Relaxed structures: Sr8AuAs5

In Sr8AuAs5, one Sr atom in 16 (site 2 of 2) was replaced by Ca, Ba or La. All runs used one cell of 28 atoms, in which the atoms and the lattice relaxed.

Sr8AuAs5 (I-4), relaxed in r2SCAN0:
{"group": "I-4", "cell": {"a": 9.515, "c": 9.434}, "sites": [["As", "2c", 0, 0.5, 0.25], ["As", "8g", 0.1346, 0.2523, 0.6302], ["Au", "2a", 0, 0, 0], ["Sr", "8g", 0.0696, 0.19, 0.3173], ["Sr", "8g", 0.0736, 0.3319, 0.9434]]}

Sr8AuAs5 (I-4), relaxed in HSE06:
{"group": "I-4", "cell": {"a": 9.543, "c": 9.454}, "sites": [["As", "2c", 0, 0.5, 0.25], ["As", "8g", 0.1349, 0.2525, 0.63], ["Au", "2a", 0, 0, 0], ["Sr", "8g", 0.0687, 0.1907, 0.3176], ["Sr", "8g", 0.0734, 0.3314, 0.9428]]}

Ca substituting for Sr (site 2 of 2) in Sr8AuAs5 (I-4), 1 in 16, relaxed in r2SCAN:
28
Lattice="0.0034 -0.0143 9.4053 -9.5017 -0.0143 -0.0035 -0.0143 -9.4809 0.0144" pbc="T T T"
Au -9.51 -9.492 0.018
Sr -8.809 -6.355 0.55
Sr -0.692 -3.136 0.528
As -2.36 -6.014 1.228
As -7.152 -3.51 1.277
Sr -5.426 -6.528 1.747
Sr -4.089 -2.965 1.737
As -4.746 -0.01 2.357
Sr -1.811 -8.828 2.988
Sr -7.703 -0.685 2.983
As -8.213 -7.043 3.513
As -1.231 -2.402 3.48
Ca -7.938 -4.069 4.127
Sr -1.612 -5.426 4.19
Au -4.848 -4.738 4.678
Sr -5.445 -7.888 5.239
Sr -4.052 -1.635 5.233
As -2.393 -8.23 5.94
As -7.103 -1.336 5.909
Sr -8.842 -7.696 6.44
Sr -0.648 -1.799 6.422
As -9.503 -4.753 7.033
Sr -2.959 -5.417 7.681
Sr -6.568 -4.113 7.662
As -6.032 -7.167 8.198
As -3.485 -2.37 8.191
Sr -3.157 -8.803 8.895
Sr -6.35 -0.731 8.877

Ca substituting for Sr (site 2 of 2) in Sr8AuAs5 (I-4), 1 in 16, relaxed in PBEsol:
28
Lattice="0.0043 -0.0144 9.2875 -9.3813 -0.0117 -0.0044 -0.0117 -9.3636 0.0146" pbc="T T T"
Au -9.388 -9.372 0.015
Sr -8.695 -6.278 0.532
Sr -0.68 -3.094 0.513
As -2.329 -5.929 1.211
As -7.057 -3.474 1.264
Sr -5.36 -6.433 1.735
Sr -4.03 -2.94 1.724
As -4.695 -9.372 2.341
Sr -1.767 -8.713 2.939
Sr -7.618 -0.679 2.935
As -1.206 -2.369 3.438
As -8.117 -6.959 3.467
Sr -1.6 -5.358 4.146
Ca -7.836 -4.017 4.094
Au -4.794 -4.676 4.618
Sr -5.371 -7.787 5.164
Sr -4 -1.617 5.157
As -7.014 -1.309 5.835
As -2.357 -8.138 5.866
Sr -8.721 -7.615 6.368
Sr -0.647 -1.762 6.354
As -9.379 -4.693 6.939
Sr -2.934 -5.356 7.573
Sr -6.467 -4.055 7.559
As -5.943 -7.074 8.095
As -3.448 -2.344 8.086
Sr -3.111 -8.695 8.792
Sr -6.273 -0.719 8.775

Ca substituting for Sr (site 2 of 2) in Sr8AuAs5 (I-4), 1 in 16, relaxed in r2SCAN0:
28
Lattice="0.0028 -0.0145 9.3989 -9.4972 -0.0145 -0.0028 -0.0145 -9.4757 0.0146" pbc="T T T"
Au -9.505 -9.487 0.018
Sr -0.696 -3.144 0.53
Sr -8.8 -6.342 0.553
As -2.358 -6.018 1.23
As -7.149 -3.5 1.278
Sr -5.424 -6.531 1.739
Sr -4.086 -2.958 1.729
As -4.744 -0.011 2.356
Sr -1.817 -8.822 2.994
Sr -7.693 -0.684 2.987
As -8.203 -7.04 3.508
As -1.239 -2.401 3.475
Ca -7.946 -4.059 4.126
Sr -1.603 -5.429 4.185
Au -4.843 -4.736 4.678
Sr -5.447 -7.895 5.238
Sr -4.046 -1.625 5.232
As -2.394 -8.22 5.94
As -7.099 -1.343 5.907
Sr -8.837 -7.685 6.429
Sr -0.65 -1.804 6.41
As -9.499 -4.75 7.03
Sr -2.952 -5.415 7.682
Sr -6.571 -4.111 7.667
As -6.038 -7.165 8.19
As -3.477 -2.368 8.183
Sr -3.167 -8.794 8.887
Sr -6.338 -0.736 8.869

Ca substituting for Sr (site 2 of 2) in Sr8AuAs5 (I-4), 1 in 16, relaxed in HSE06:
28
Lattice="0.0026 -0.0148 9.419 -9.5242 -0.0147 -0.0026 -0.0147 -9.5031 0.0149" pbc="T T T"
Au -9.532 -9.514 0.018
Sr -0.696 -3.149 0.536
Sr -8.827 -6.364 0.561
As -2.362 -6.038 1.231
As -7.172 -3.509 1.278
Sr -5.433 -6.556 1.74
Sr -4.105 -2.961 1.729
As -4.758 -0.011 2.361
Sr -1.829 -8.855 3.003
Sr -7.71 -0.681 2.997
As -8.221 -7.058 3.518
As -1.245 -2.409 3.484
Ca -7.962 -4.072 4.131
Sr -1.611 -5.441 4.188
Au -4.86 -4.75 4.686
Sr -4.059 -1.634 5.249
Sr -5.461 -7.914 5.255
As -7.116 -1.353 5.919
As -2.403 -8.24 5.951
Sr -8.87 -7.701 6.441
Sr -0.644 -1.814 6.421
As -9.529 -4.764 7.045
Sr -2.956 -5.423 7.701
Sr -6.597 -4.132 7.685
As -6.059 -7.189 8.209
As -3.483 -2.372 8.202
Sr -3.172 -8.822 8.901
Sr -6.36 -0.737 8.882

Ba substituting for Sr (site 2 of 2) in Sr8AuAs5 (I-4), 1 in 16, relaxed in r2SCAN:
28
Lattice="-0.0098 0.0265 9.4843 -9.5411 0.0163 0.0099 0.0163 -9.5636 -0.0267" pbc="T T T"
Sr -8.845 -6.39 0.51
Sr -0.708 -3.167 0.527
As -2.36 -6.056 1.227
As -7.181 -3.459 1.167
Sr -5.412 -6.609 1.708
Sr -4.11 -2.951 1.728
As -4.782 0.005 2.372
Sr -1.799 -8.885 2.983
Sr -7.742 -0.645 3.013
As -8.278 -7.187 3.477
As -1.309 -2.39 3.503
Sr -1.591 -5.477 4.188
Ba -7.871 -4.06 4.225
Au -4.668 -4.77 4.751
Sr -5.467 -7.921 5.269
Sr -4.077 -1.575 5.282
As -2.408 -8.261 5.948
As -7.142 -1.182 6.007
Sr -8.88 -7.738 6.472
Sr -0.673 -1.806 6.484
As -0.022 -4.782 7.138
Sr -2.975 -5.417 7.743
Sr -6.582 -4.07 7.742
As -6.037 -7.136 8.231
As -3.494 -2.337 8.248
Sr -3.139 -8.842 8.917
Sr -6.399 -0.646 8.96
Au -0.015 0.021 9.482

Ba substituting for Sr (site 2 of 2) in Sr8AuAs5 (I-4), 1 in 16, relaxed in PBEsol:
28
Lattice="-0.0092 0.0255 9.3615 -9.4175 0.0127 0.0093 0.0127 -9.4385 -0.0257" pbc="T T T"
Au -0.004 -0.006 0.002
Sr -8.733 -6.313 0.495
Sr -0.698 -3.122 0.509
As -2.336 -5.967 1.212
As -7.086 -3.431 1.153
Sr -5.353 -6.505 1.698
Sr -4.05 -2.932 1.716
As -4.72 0.003 2.342
Sr -1.764 -8.763 2.935
Sr -7.656 -0.649 2.962
As -8.183 -7.095 3.433
As -1.28 -2.357 3.457
Sr -1.572 -5.404 4.145
Ba -7.768 -4.009 4.179
Au -4.615 -4.709 4.688
Sr -5.397 -7.815 5.189
Sr -4.026 -1.561 5.202
As -2.375 -8.164 5.873
As -7.052 -1.161 5.927
Sr -8.758 -7.654 6.4
Sr -0.67 -1.765 6.411
As -0.023 -4.718 7.045
Sr -2.953 -5.355 7.632
Sr -6.482 -4.014 7.626
As -5.952 -7.044 8.124
As -3.461 -2.311 8.141
Sr -3.099 -8.728 8.815
Sr -6.319 -0.641 8.853

Ba substituting for Sr (site 2 of 2) in Sr8AuAs5 (I-4), 1 in 16, relaxed in r2SCAN0:
28
Lattice="-0.0093 0.025 9.4777 -9.5358 0.016 0.0094 0.016 -9.5582 -0.0252" pbc="T T T"
Sr -8.835 -6.376 0.512
Sr -0.713 -3.176 0.53
As -2.358 -6.06 1.23
As -7.178 -3.449 1.171
Sr -5.41 -6.611 1.7
Sr -4.107 -2.942 1.72
As -4.779 0.006 2.37
Sr -1.805 -8.88 2.989
Sr -7.73 -0.645 3.017
As -8.266 -7.182 3.473
As -1.316 -2.392 3.499
Sr -1.582 -5.48 4.184
Ba -7.878 -4.054 4.22
Au -4.666 -4.768 4.747
Sr -5.469 -7.927 5.268
Sr -4.07 -1.565 5.28
As -2.408 -8.25 5.947
As -7.137 -1.191 6.005
Sr -8.873 -7.729 6.461
Sr -0.674 -1.813 6.473
As -0.02 -4.78 7.134
Sr -2.966 -5.417 7.746
Sr -6.583 -4.068 7.745
As -6.04 -7.135 8.223
As -3.485 -2.336 8.24
Sr -3.148 -8.832 8.91
Sr -6.384 -0.652 8.951
Au -0.014 0.019 9.476

Ba substituting for Sr (site 2 of 2) in Sr8AuAs5 (I-4), 1 in 16, relaxed in HSE06:
28
Lattice="-0.0088 0.0243 9.4962 -9.5628 0.0155 0.0089 0.0155 -9.5852 -0.0244" pbc="T T T"
Sr -8.862 -6.399 0.519
Sr -0.713 -3.181 0.537
As -2.361 -6.082 1.23
As -7.201 -3.453 1.173
Sr -5.417 -6.636 1.702
Sr -4.127 -2.945 1.721
As -4.791 0.006 2.374
Sr -1.815 -8.915 2.998
Sr -7.745 -0.637 3.023
As -8.287 -7.197 3.483
As -1.324 -2.404 3.509
Sr -1.593 -5.496 4.187
Ba -7.9 -4.068 4.221
Au -4.684 -4.781 4.758
Sr -5.483 -7.946 5.285
Sr -4.084 -1.574 5.296
As -2.418 -8.271 5.957
As -7.154 -1.199 6.012
Sr -8.907 -7.747 6.471
Sr -0.667 -1.825 6.483
As -0.017 -4.795 7.147
Sr -2.967 -5.426 7.764
Sr -6.606 -4.089 7.764
As -6.06 -7.159 8.243
As -3.49 -2.342 8.258
Sr -3.152 -8.861 8.923
Sr -6.406 -0.653 8.961
Au -0.013 0.018 9.494

La substituting for Sr (site 2 of 2) in Sr8AuAs5 (I-4), 1 in 16, spin-polarized, relaxed in r2SCAN:
28
Lattice="-0.0082 -0.0465 9.4793 -9.4919 -0.0563 0.0082 -0.0564 -9.4753 0.047" pbc="T T T"
Au -0.006 -0.002 0.012
Sr -0.726 -3.136 0.511
Sr -8.814 -6.418 0.581
As -2.356 -6.055 1.214
As -7.196 -3.519 1.277
Sr -5.401 -6.553 1.815
Sr -4.108 -3.003 1.767
As -4.723 -0.043 2.417
Sr -1.85 -8.867 3.047
Sr -7.674 -0.645 2.99
As -1.142 -2.435 3.511
As -8.247 -7.046 3.58
Sr -1.757 -5.425 4.21
La -7.88 -4.082 4.204
Au -4.898 -4.751 4.763
Sr -4.099 -1.715 5.271
Sr -5.452 -7.86 5.387
As -7.133 -1.387 5.94
As -2.416 -8.279 6.023
Sr -8.873 -7.746 6.523
Sr -0.706 -1.777 6.501
As -9.514 -4.793 7.049
Sr -2.976 -5.458 7.743
Sr -6.556 -4.23 7.773
As -3.509 -2.412 8.272
As -6.12 -7.285 8.376
Sr -6.377 -0.829 8.937
Sr -3.223 -8.843 9.004

La substituting for Sr (site 2 of 2) in Sr8AuAs5 (I-4), 1 in 16, spin-polarized, relaxed in PBEsol:
28
Lattice="0.0056 -0.0303 9.3527 -9.3656 -0.0462 -0.0056 -0.0461 -9.3627 0.0306" pbc="T T T"
Au -9.407 -9.408 0.028
Sr -8.7 -6.335 0.544
Sr -0.708 -3.083 0.502
As -2.332 -5.951 1.206
As -7.084 -3.483 1.262
Sr -4.043 -2.968 1.74
Sr -5.342 -6.461 1.764
As -4.656 -0.034 2.36
Sr -7.584 -0.637 2.926
Sr -1.789 -8.748 2.969
As -8.133 -6.954 3.517
As -1.137 -2.411 3.474
La -7.814 -4.013 4.148
Sr -1.72 -5.382 4.174
Au -4.835 -4.682 4.661
Sr -4.019 -1.674 5.189
Sr -5.361 -7.771 5.252
As -7.026 -1.362 5.845
As -2.362 -8.178 5.918
Sr -8.724 -7.657 6.432
Sr -0.691 -1.733 6.434
As -9.361 -4.722 6.941
Sr -2.93 -5.392 7.633
Sr -6.437 -4.119 7.648
As -5.973 -7.139 8.203
As -3.466 -2.379 8.151
Sr -6.287 -0.769 8.812
Sr -3.132 -8.732 8.872

La substituting for Sr (site 2 of 2) in Sr8AuAs5 (I-4), 1 in 16, spin-polarized, relaxed in r2SCAN0:
28
Lattice="-0.0144 -0.0489 9.4751 -9.4896 -0.0585 0.0144 -0.0587 -9.4685 0.0494" pbc="T T T"
Au -0.007 -0.001 0.013
Sr -0.734 -3.145 0.51
Sr -8.805 -6.404 0.591
As -2.35 -6.065 1.209
As -7.201 -3.51 1.281
Sr -5.395 -6.555 1.816
Sr -4.109 -3 1.767
As -4.725 -0.046 2.422
Sr -7.669 -0.641 3.002
Sr -1.865 -8.864 3.059
As -1.142 -2.432 3.504
As -8.239 -7.038 3.584
Sr -1.754 -5.42 4.2
La -7.875 -4.083 4.204
Au -4.903 -4.75 4.779
Sr -4.102 -1.71 5.273
Sr -5.463 -7.86 5.4
As -7.135 -1.395 5.944
As -2.424 -8.268 6.028
Sr -8.88 -7.734 6.519
Sr -0.71 -1.781 6.487
As -9.521 -4.79 7.05
Sr -2.977 -5.453 7.742
Sr -6.566 -4.24 7.783
As -3.504 -2.409 8.271
As -6.143 -7.295 8.386
Sr -6.371 -0.844 8.937
Sr -3.245 -8.834 9.002

La substituting for Sr (site 2 of 2) in Sr8AuAs5 (I-4), 1 in 16, spin-polarized, relaxed in HSE06:
28
Lattice="-0.0068 -0.0469 9.4903 -9.5138 -0.0602 0.0068 -0.0603 -9.4946 0.0473" pbc="T T T"
Au -0.067 -9.492 0.06
Sr -0.732 -3.146 0.517
Sr -8.832 -6.427 0.593
As -2.36 -6.08 1.215
As -7.219 -3.519 1.275
Sr -5.408 -6.58 1.808
Sr -4.128 -3.004 1.761
As -4.734 -0.047 2.42
Sr -7.681 -0.638 3.003
Sr -1.874 -8.896 3.06
As -1.144 -2.444 3.513
As -8.249 -7.053 3.587
Sr -1.751 -5.437 4.207
La -7.897 -4.091 4.199
Au -4.916 -4.763 4.769
Sr -4.11 -1.717 5.283
Sr -5.467 -7.882 5.402
As -7.146 -1.411 5.944
As -2.426 -8.289 6.031
Sr -8.903 -7.749 6.521
Sr -0.702 -1.789 6.497
As -9.54 -4.803 7.049
Sr -2.97 -5.462 7.76
Sr -6.585 -4.253 7.788
As -3.507 -2.414 8.282
As -6.151 -7.312 8.387
Sr -6.386 -0.842 8.938
Sr -3.243 -8.861 9.006
